Relaxed structures: Zn4S3Se

In Zn4S3Se, one Zn atom in 16 (site 2 of 4) was replaced by B or Ga. All runs used one cell of 32 atoms, in which the atoms and the lattice relaxed.

Zn4S3Se (Pmc21), relaxed in r2SCAN:
{"group": "Pmc2_1", "cell": {"a": 3.857, "b": 6.682, "c": 12.626}, "sites": [["S", "2a", 0, 0.0013, 0.1876], ["S", "2a", 0, 0.33, 0.9375], ["S", "2b", 0.5, 0.1632, 0.4384], ["Se", "2b", 0.5, 0.4988, 0.1861], ["Zn", "2a", 0, 0.0003, 0.5019], ["Zn", "2a", 0, 0.3231, 0.753], ["Zn", "2b", 0.5, 0.1568, 0.2528], ["Zn", "2b", 0.5, 0.4994, 0.4928]]}

Zn4S3Se (Pmc21), relaxed in PBEsol:
{"group": "Pmc2_1", "cell": {"a": 3.833, "b": 6.642, "c": 12.549}, "sites": [["S", "2a", 0, 0.0015, 0.1876], ["S", "2a", 0, 0.3298, 0.9376], ["S", "2b", 0.5, 0.163, 0.4385], ["Se", "2b", 0.5, 0.4986, 0.186], ["Zn", "2a", 0, 0.0003, 0.5019], ["Zn", "2a", 0, 0.3228, 0.7531], ["Zn", "2b", 0.5, 0.1565, 0.2529], ["Zn", "2b", 0.5, 0.4994, 0.4925]]}

B substituting for Zn (site 2 of 4) in Zn4S3Se (Pmc21), 1 in 16, spin-polarized, relaxed in r2SCAN:
32
Lattice="7.6811 0 0 3.8405 -6.6638 0.0026 -3.8405 0.005 -12.4109" pbc="T T T"
Zn 3.841 -6.653 -12.345
S 7.681 -6.655 -10.115
S 3.841 -6.629 -10.006
Se 1.95 -3.343 -10.038
Se 5.731 -3.343 -10.038
Zn 0 -2.155 -9.262
Zn 1.873 -5.636 -9.196
Zn 5.808 -5.636 -9.196
Zn 3.841 -2.092 -9.179
S 0 -2.196 -6.952
S 1.662 -5.718 -6.835
S 6.019 -5.718 -6.835
S 3.841 -1.901 -6.839
Zn 1.957 -3.352 -6.335
Zn 5.724 -3.352 -6.335
Zn 3.841 -6.62 -6.218
B 3.841 -0.003 -6.198
S 3.841 -0.007 -4.197
S 3.841 -6.649 -3.883
Se 1.937 -3.332 -3.907
Se 5.744 -3.332 -3.907
Zn 7.681 -4.527 -3.163
Zn 1.93 -1.041 -3.162
Zn 5.751 -1.041 -3.162
Zn 3.841 -4.506 -3.034
S 7.681 -4.49 -0.824
S 1.947 -1.084 -0.81
S 5.734 -1.084 -0.81
S 3.841 -4.453 -0.731
Zn 1.898 -3.324 -0.079
Zn 5.783 -3.324 -0.079
Zn 0 -0.018 -0.039

B substituting for Zn (site 2 of 4) in Zn4S3Se (Pmc21), 1 in 16, spin-polarized, relaxed in PBEsol:
32
Lattice="7.6326 0 0 3.8163 -6.6223 0.0028 -3.8163 0.0053 -12.3331" pbc="T T T"
Zn 3.816 -6.61 -12.264
S 7.633 -6.611 -10.054
Se 1.941 -3.324 -9.975
Se 5.692 -3.324 -9.975
S 3.816 -6.584 -9.94
Zn 0 -2.139 -9.207
Zn 1.861 -5.603 -9.134
Zn 5.772 -5.603 -9.134
Zn 3.816 -2.075 -9.117
S 0 -2.182 -6.91
S 1.647 -5.686 -6.788
S 5.985 -5.686 -6.788
S 3.816 -1.886 -6.792
Zn 1.942 -3.331 -6.303
Zn 5.69 -3.331 -6.303
Zn 3.816 -6.582 -6.179
B 3.816 -0.003 -6.153
S 3.816 -0.008 -4.169
S 3.816 -6.607 -3.859
Se 1.926 -3.31 -3.887
Se 5.707 -3.31 -3.887
Zn 7.633 -4.501 -3.144
Zn 1.92 -1.031 -3.142
Zn 5.713 -1.031 -3.142
Zn 3.816 -4.478 -3.011
S 7.633 -4.463 -0.82
S 1.936 -1.077 -0.806
S 5.696 -1.077 -0.806
S 3.816 -4.425 -0.722
Zn 1.884 -3.302 -0.081
Zn 5.749 -3.302 -0.081
Zn 0 -0.02 -0.042

Ga substituting for Zn (site 2 of 4) in Zn4S3Se (Pmc21), 1 in 16, spin-polarized, relaxed in r2SCAN:
32
Lattice="7.7572 0 0 3.8786 -6.7025 0.0081 -3.8786 0.0152 -12.6959" pbc="T T T"
Zn 7.757 -6.684 -12.638
S 0 0.006 -10.351
S 7.757 -6.669 -10.286
Se 1.932 -3.338 -10.341
Se 5.825 -3.338 -10.341
Zn 1.97 -5.628 -9.519
Zn 5.788 -5.628 -9.519
Zn 0 -2.153 -9.484
Zn 3.879 -2.162 -9.512
S 2.035 -5.558 -7.178
S 5.722 -5.558 -7.178
S 3.879 -2.251 -7.176
S 0 -2.212 -7.142
Zn 1.943 -3.34 -6.434
Zn 5.814 -3.34 -6.434
Ga 7.757 -6.651 -6.316
Zn 0 -0.006 -6.316
Se 1.936 -3.35 -3.982
Se 5.821 -3.35 -3.982
S 0 -0.016 -3.964
S 3.879 -0.024 -3.832
Zn 3.879 -4.539 -3.132
Zn 7.757 -4.526 -3.098
Zn 1.918 -1.067 -3.101
Zn 5.84 -1.067 -3.101
S 3.879 -4.493 -0.794
S 7.757 -4.481 -0.768
S 1.923 -1.097 -0.761
S 5.834 -1.097 -0.761
Zn 1.945 -3.348 -0.086
Zn 5.812 -3.348 -0.086
Zn 3.879 -0.011 -0.009

Ga substituting for Zn (site 2 of 4) in Zn4S3Se (Pmc21), 1 in 16, spin-polarized, relaxed in PBEsol:
32
Lattice="7.7103 0 0 3.8551 -6.6696 0.0046 -3.8551 0.0087 -12.6029" pbc="T T T"
Zn 7.71 -6.658 -12.55
Se 1.918 -3.33 -10.268
Se 5.792 -3.33 -10.268
S 0 0.005 -10.267
S 7.71 -6.645 -10.212
Zn 1.953 -5.608 -9.449
Zn 5.757 -5.608 -9.449
Zn 3.855 -2.16 -9.447
Zn 0 -2.144 -9.414
S 2.013 -5.536 -7.116
S 5.697 -5.536 -7.116
S 3.855 -2.264 -7.122
S 0 -2.199 -7.087
Zn 1.923 -3.328 -6.384
Zn 5.787 -3.328 -6.384
Ga 7.71 -6.645 -6.296
Zn 0 -0.008 -6.263
Se 1.926 -3.329 -3.95
Se 5.784 -3.329 -3.95
S 0 -0.014 -3.932
S 3.855 -0.019 -3.841
Zn 3.855 -4.518 -3.106
Zn 7.71 -4.503 -3.081
Zn 1.909 -1.055 -3.083
Zn 5.802 -1.055 -3.083
S 3.855 -4.473 -0.785
S 7.71 -4.461 -0.766
S 1.915 -1.089 -0.756
S 5.795 -1.089 -0.756
Zn 1.934 -3.331 -0.094
Zn 5.777 -3.331 -0.094
Zn 3.855 -0.008 -0.003
